Orthorhombic Rb2PdF2I2 from first principles

Rb2PdF2I2 was built from Rb2PdF2Cl2 (Pmm2) by replacing Cl by I.

We optimised the atoms and lattice with plane-wave r2SCAN in our DFT code, keeping the symmetry. We then ran G0W0@PBEsol (VASP) on the result. For comparison we relaxed it with PBEsol (our DFT code) and the machine-learned potential PET-MAD-S 1.6.

Computing times, on virtual CPUs of a shared AMD EPYC server
Method | k-points | One run
r2SCAN (our DFT code) | 7×4×4 | 74 s on 1 CPU
PBEsol (our DFT code) | 7×4×4 | 51 s on 1 CPU
LAK (VASP) | 7×4×4 | not given
TM (VASP) | 7×4×4 | not given
HSE06 (Quantum ESPRESSO) | 4×2×2 | not given
DD-RSH-CAM (VASP) | 4×2×2 | not given
G0W0@PBEsol (VASP) | 4×2×2 | not given
evGW@r2SCAN (VASP) | 3×2×2 | not given
G0W0+BSE (VASP) | 7×4×4 | not given
PET-MAD-S 1.6 | n/a | under 1 s on 1 CPU
One run is the wall time to compute the 7-atom cell from scratch, at fixed geometry with those k-points, plus any analysis of its bands, orbitals and charges, which differs between methods. One run of DD-RSH-CAM (VASP) leaves out the run for its permittivity. The time of a method with +BSE in its name includes its semilocal bands and screening, but not the run whose gap it borrows.

The G0W0@PBEsol gap is rough, as its basis and k-mesh aren't fully converged. Spin-orbit coupling is left out of the properties listed below, though the crystal holds I. The formation energy's elemental references include the I2 molecule.

The crystal is orthorhombic (Pmm2). Its primitive cell in extended XYZ format, in Å:
7
Lattice="4.158 0 0 0 7.3229 0 0 0 7.2206" pbc="T T T"
F 2.079 1.463 1.718
F 2.079 5.86 1.718
I 2.079 1.809 4.986
I 2.079 5.514 4.986
Rb 0 0 0.352
Rb 0 3.661 2.41
Pd 2.079 0 3.203

Rb has 4 F at 2.89 to 3.10 Å; Pd has 2 F at 2.08 and 2 I at 2.54 Å.

Property | r2SCAN | G0W0@PBEsol | PBEsol | PET-MAD-S 1.6
Band gap (eV) | 0.84 | 2.73 | 0.54 | n/a
Formation energy (eV/atom) | −1.765 | n/a | −1.604 | −1.774
Volume per atom (Å³) | 31.41 | n/a | 30.36 | 30.83
Harmonic-mean electron mass (m_e) | 0.864 | n/a | 0.817 | n/a
Highest TO phonon at Γ (cm⁻¹) | 387 | n/a | 387 | 395

In r2SCAN the gap is indirect; the valence edge is mainly I p and Pd d. evGW@r2SCAN tends to overestimate gaps. The self-consistent evGW@r2SCAN in the program VASP gives a band gap of 3.84 eV. Excitons were added by the Bethe-Salpeter equation (G0W0+BSE, in VASP), on r2SCAN bands moved rigidly to the gap of G0W0@PBEsol. In tests, such excitons' binding energies lay 10 to 90% above those of published calculations. The ions are held still. In a polar crystal their screening weakens the real binding, at times severalfold if it is well under 1 eV. In G0W0+BSE, the lowest direct exciton's binding energy is 1.76 eV. The binding energy counts from the smallest direct gap, and that exciton is dark or weak.

At 0 K, r2SCAN finds no imaginary vibration at the zone centre, though PBEsol finds almost no stiffness against one strain.